ZrFe2B4 (Immm)

ZrFe2B4 was built from TaMn2B4 (Immm) by replacing Mn by Fe, then replacing Ta by Zr.

How was it computed?
Structure relaxed by PBEsol in the program VASP. Also run on that structure: r2SCAN (VASP). Relaxed separately: the machine-learned potential SevenNet-0.

Computing times, on virtual CPUs of a shared AMD EPYC server
Method | k-points | One run
PBEsol (VASP) | 13×13×13 | not given
r2SCAN (VASP) | 13×13×13 | not given
SevenNet-0 | n/a | under 1 s on 1 CPU
PBEsol+DMFT (w2dynamics) | 12×12×12 | 13 min on 8 CPUs
One run is the wall time to compute the 7-atom cell from scratch, at fixed geometry with those k-points, plus any analysis of its bands, orbitals and charges, which differs between methods. DMFT's k-points and times are for primitive cells, which can have fewer atoms, and one run covers its bands and all the iterations of its loop.

The density of states is a broadened average over interpolated bands, and can be 20% or more from the value at the Fermi level itself. Bulk ZrFe2B4 was computed with parallel spins. At its relaxed geometry under PBEsol, the lower of two antiparallel starts ends about 20 meV per magnetic atom higher, and no other order was tried.

What does the calculation predict?
Property | PBEsol | SevenNet-0 | r2SCAN
Formation energy (eV/atom) | −0.578 | −0.620 | n/a
Spin moment per atom (μB) | 0.33 | n/a | 0.44
Volume per atom (Å³) | 8.86 | 9.23 | n/a
Bulk modulus (GPa) | n/a | 235 | n/a
Density of states at E_F (states/eV per atom) | 0.64 | n/a | 0.59

It has no band gap in PBEsol, and the states at the Fermi level are mainly Fe d. Dynamical mean-field theory (PBEsol+DMFT in w2dynamics; U = 6.6 eV and J = 0.82 eV on Fe d) describes the paramagnet at 600 K. Such results depend on U and J. The paramagnet is a metal whose quasiparticles are damped, so its mass enhancement is rough. It has a mass enhancement of 2.0 and unscreened d moments of up to 0.8 μB.

What is known of its stability?
At 0 K, SevenNet-0 finds no imaginary vibration in a supercell of 28 atoms.

Where are the atoms?
data_ZrFe2B4
_symmetry_space_group_name_H-M 'Immm'
_symmetry_Int_Tables_number 71
_cell_length_a 3.027
_cell_length_b 3.248
_cell_length_c 12.624
_cell_angle_alpha 90
_cell_angle_beta 90
_cell_angle_gamma 90
loop_
_atom_site_label
_atom_site_fract_x
_atom_site_fract_y
_atom_site_fract_z
B1 0 0 0.4204
B2 0 0.5 0.1522
Fe1 0.5 0 0.1879
Zr1 0 0 0